Relaxed structures: BaI2

In BaI2, every I atom was replaced by H, Cl or Br. Each began in the structure of BaI2, and the atoms and the lattice relaxed within its symmetry.

BaI2 (P-62m), relaxed in PBE (ABINIT):
{"group": "P-62m", "cell": {"a": 9.229, "c": 5.253}, "sites": [["Ba", "1b", 0, 0, 0.5], ["Ba", "2c", "1/3", "2/3", 0], ["I", "3f", 0, 0.7428, 0], ["I", "3g", 0, 0.4067, 0.5]]}

BaI2 (P-62m), relaxed in r2SCAN+D3(BJ) (GPAW):
{"group": "P-62m", "cell": {"a": 9.19, "c": 5.176}, "sites": [["Ba", "1b", 0, 0, 0.5], ["Ba", "2c", "1/3", "2/3", 0], ["I", "3f", 0, 0.743, 0], ["I", "3g", 0, 0.4072, 0.5]]}

BaH2 (P-62m), relaxed in PBE (ABINIT):
{"group": "P-62m", "cell": {"a": 6.813, "c": 4.105}, "sites": [["Ba", "1b", 0, 0, 0.5], ["Ba", "2c", "1/3", "2/3", 0], ["H", "3f", 0, 0.7465, 0], ["H", "3g", 0, 0.4248, 0.5]]}

BaCl2 (P-62m), relaxed in PBE (ABINIT):
{"group": "P-62m", "cell": {"a": 8.14, "c": 4.697}, "sites": [["Ba", "1b", 0, 0, 0.5], ["Ba", "2c", "1/3", "2/3", 0], ["Cl", "3f", 0, 0.7431, 0], ["Cl", "3g", 0, 0.4101, 0.5]]}

BaBr2 (P-62m), relaxed in PBE (ABINIT):
{"group": "P-62m", "cell": {"a": 8.575, "c": 4.925}, "sites": [["Ba", "1b", 0, 0, 0.5], ["Ba", "2c", "1/3", "2/3", 0], ["Br", "3f", 0, 0.743, 0], ["Br", "3g", 0, 0.4088, 0.5]]}

BaBr2 (P-62m), relaxed in r2SCAN+D3(BJ) (GPAW):
{"group": "P-62m", "cell": {"a": 8.52, "c": 4.853}, "sites": [["Ba", "1b", 0, 0, 0.5], ["Ba", "2c", "1/3", "2/3", 0], ["Br", "3f", 0, 0.7435, 0], ["Br", "3g", 0, 0.4095, 0.5]]}
